Relaxed structures: ScRh2NiB

In ScRh2NiB, every Ni atom was replaced by Co, Cu or Pt. Each began in the structure of ScRh2NiB, and the atoms and the lattice relaxed within its symmetry.

ScRh2NiB (P4/mmm), relaxed in PBEsol (VASP):
{"group": "P4/mmm", "cell": {"a": 4.077, "c": 3.85}, "sites": [["B", "1d", 0.5, 0.5, 0.5], ["Ni", "1c", 0.5, 0.5, 0], ["Rh", "2e", 0, 0.5, 0.5], ["Sc", "1a", 0, 0, 0]]}

ScRh2NiB (P4/mmm), relaxed in r2SCAN (GPAW):
{"group": "P4/mmm", "cell": {"a": 4.109, "c": 3.866}, "sites": [["B", "1d", 0.5, 0.5, 0.5], ["Ni", "1c", 0.5, 0.5, 0], ["Rh", "2e", 0, 0.5, 0.5], ["Sc", "1a", 0, 0, 0]]}

ScRh2CoB (P4/mmm), spin-polarized, relaxed in r2SCAN (GPAW):
{"group": "P4/mmm", "cell": {"a": 4.098, "c": 3.904}, "sites": [["B", "1d", 0.5, 0.5, 0.5], ["Co", "1c", 0.5, 0.5, 0], ["Rh", "2e", 0, 0.5, 0.5], ["Sc", "1a", 0, 0, 0]]}

ScRh2CuB (P4/mmm), unstable to distortion according to a learned potential, relaxed in PBEsol (VASP):
{"group": "P4/mmm", "cell": {"a": 4.089, "c": 3.957}, "sites": [["B", "1d", 0.5, 0.5, 0.5], ["Cu", "1c", 0.5, 0.5, 0], ["Rh", "2e", 0, 0.5, 0.5], ["Sc", "1a", 0, 0, 0]]}

ScRh2CuB (P4/mmm), unstable to distortion according to a learned potential, relaxed in r2SCAN (GPAW):
{"group": "P4/mmm", "cell": {"a": 4.119, "c": 3.981}, "sites": [["B", "1d", 0.5, 0.5, 0.5], ["Cu", "1c", 0.5, 0.5, 0], ["Rh", "2e", 0, 0.5, 0.5], ["Sc", "1a", 0, 0, 0]]}

ScRh2PtB (P4/mmm), relaxed in PBEsol (VASP):
{"group": "P4/mmm", "cell": {"a": 4.105, "c": 4.111}, "sites": [["B", "1d", 0.5, 0.5, 0.5], ["Pt", "1c", 0.5, 0.5, 0], ["Rh", "2e", 0, 0.5, 0.5], ["Sc", "1a", 0, 0, 0]]}

ScRh2PtB (P4/mmm), relaxed in r2SCAN (GPAW):
{"group": "P4/mmm", "cell": {"a": 4.137, "c": 4.132}, "sites": [["B", "1d", 0.5, 0.5, 0.5], ["Pt", "1c", 0.5, 0.5, 0], ["Rh", "2e", 0, 0.5, 0.5], ["Sc", "1a", 0, 0, 0]]}

ScRh2PtB (P4/mmm), held on the lattice of ScRh2NiB, relaxed in PBEsol (VASP):
{"group": "P4/mmm", "cell": {"a": 4.077, "c": 3.85}, "sites": [["B", "1d", 0.5, 0.5, 0.5], ["Pt", "1c", 0.5, 0.5, 0], ["Rh", "2e", 0, 0.5, 0.5], ["Sc", "1a", 0, 0, 0]]}

ScRh2PtB (P4/mmm), held on the lattice of ScRh2NiB, relaxed in r2SCAN (GPAW):
{"group": "P4/mmm", "cell": {"a": 4.109, "c": 3.866}, "sites": [["B", "1d", 0.5, 0.5, 0.5], ["Pt", "1c", 0.5, 0.5, 0], ["Rh", "2e", 0, 0.5, 0.5], ["Sc", "1a", 0, 0, 0]]}
